Relaxed structures: HfZr2S3Te3

In HfZr2S3Te3, one S atom in 12 (next to 2 Hf and 1 Zr) was replaced by P, Cl or Se. All runs used one cell of 36 atoms, in which the atoms and the lattice relaxed.

P substituting for S (next to 2 Hf and 1 Zr) in HfZr2S3Te3 (P1), 1 in 12, relaxed in rVV10:
36
Lattice="-0.2767 -7.6082 6.5116 0.2812 -7.6082 -6.5115 9.9653 1.8991 -0.4201" pbc="T T T"
S 4.778 -7.607 -5.408
Te 8.066 -5.707 -4.98
Te 1.5 -5.691 -4.658
Te 1.509 -9.51 -4.643
Te 5.443 -9.53 -2.258
Te 5.428 -5.688 -2.249
Te 5.433 -1.897 -2.238
P 8.857 -7.609 -1.85
S 8.867 -11.434 -1.747
S 8.864 -3.791 -1.748
S 8.871 -0.005 -1.724
S 2.103 -11.42 -1.514
S 2.106 -7.603 -1.517
S 2.08 -3.803 -1.488
Hf 9.969 -9.465 -0.54
Hf 9.964 -5.755 -0.539
Zr 6.637 -11.414 -0.37
Zr 6.711 -7.609 -0.426
Zr 6.629 -3.806 -0.367
Zr 6.627 0 -0.349
Zr 3.284 -13.295 -0.169
Zr 3.318 -9.491 -0.192
Zr 3.311 -5.741 -0.158
Zr 3.296 -1.908 -0.162
Hf 0.031 -3.822 -0.059
S 4.506 -11.407 1.099
S 4.511 -7.615 1.092
S 4.507 -3.805 1.105
Te 7.791 -9.515 1.51
Te 7.793 -5.707 1.512
Te 7.787 -1.903 1.528
Te 1.234 -9.512 1.835
Te 1.22 -5.718 1.851
Te 5.161 -5.719 4.274
S 1.799 -7.611 5.022
Hf -0.256 -7.602 6.452

Cl substituting for S (next to 2 Hf and 1 Zr) in HfZr2S3Te3 (P1), 1 in 12, relaxed in rVV10:
36
Lattice="-0.336 -7.6487 6.5389 0.3342 -7.6497 -6.5401 9.923 1.9135 -0.5087" pbc="T T T"
S 4.814 -7.654 -5.506
Te 8.093 -5.738 -5.102
Te 1.592 -9.562 -4.726
Te 1.622 -5.791 -4.685
Te 5.401 -9.544 -2.302
Te 5.417 -5.753 -2.321
Te 5.425 -1.915 -2.326
S 8.826 0.004 -1.852
S 8.842 -11.465 -1.812
Cl 8.856 -7.651 -1.807
S 8.843 -3.829 -1.813
S 2.043 -3.815 -1.562
S 2.019 -11.475 -1.52
S 2.018 -7.653 -1.513
Zr 6.593 -11.47 -0.424
Zr 6.454 -7.657 -0.363
Zr 6.604 -3.834 -0.432
Zr 6.594 -0.004 -0.441
Zr 3.339 -13.404 -0.273
Zr 3.295 -5.689 -0.286
Zr 3.313 -1.906 -0.274
Zr 3.253 -9.592 -0.238
Hf 0.004 -3.792 -0.07
Hf 0.081 -11.609 0.065
Hf 0.086 -7.523 0.059
S 4.476 -11.484 1.039
S 4.471 -3.82 1.029
S 4.439 -7.641 1.068
Te 7.754 -9.541 1.443
Te 7.753 -5.751 1.436
Te 7.751 -1.911 1.443
Te 1.238 -9.56 1.848
Te 1.284 -5.686 1.855
Te 5.08 -5.721 4.21
S 1.716 -7.648 4.985
Hf -0.32 -7.674 6.467

Se substituting for S (next to 2 Hf and 1 Zr) in HfZr2S3Te3 (P1), 1 in 12, relaxed in rVV10:
36
Lattice="-0.2843 -7.6413 6.5218 0.2824 -7.6409 -6.5213 9.9653 1.9115 -0.4274" pbc="T T T"
S 4.782 -7.648 -5.432
Te 8.058 -5.718 -5.02
Te 1.525 -9.55 -4.67
Te 1.529 -5.743 -4.663
Te 5.423 -9.547 -2.251
Te 5.424 -5.719 -2.253
Te 5.441 -1.9 -2.256
Se 8.875 -7.64 -1.923
S 8.878 -11.473 -1.742
S 8.88 -3.808 -1.743
S 8.878 0.001 -1.744
S 2.084 -11.472 -1.499
S 2.084 -7.631 -1.498
S 2.073 -3.817 -1.503
Zr 6.621 -11.474 -0.378
Zr 6.599 -7.656 -0.362
Zr 6.623 -3.836 -0.38
Zr 6.627 -0.014 -0.372
Zr 3.312 -13.375 -0.187
Zr 3.298 -9.553 -0.189
Zr 3.308 -5.725 -0.187
Zr 3.307 -1.91 -0.198
Hf 0.021 -3.813 -0.054
Hf 0.039 -11.495 -0.043
Hf 0.038 -7.607 -0.042
S 4.498 -11.463 1.091
S 4.483 -7.643 1.099
S 4.5 -3.816 1.088
Te 7.782 -9.539 1.499
Te 7.782 -5.728 1.499
Te 7.773 -1.908 1.502
Te 1.225 -9.552 1.847
Te 1.241 -5.715 1.86
Te 5.155 -5.724 4.267
S 1.792 -7.64 5.019
Hf -0.262 -7.647 6.467
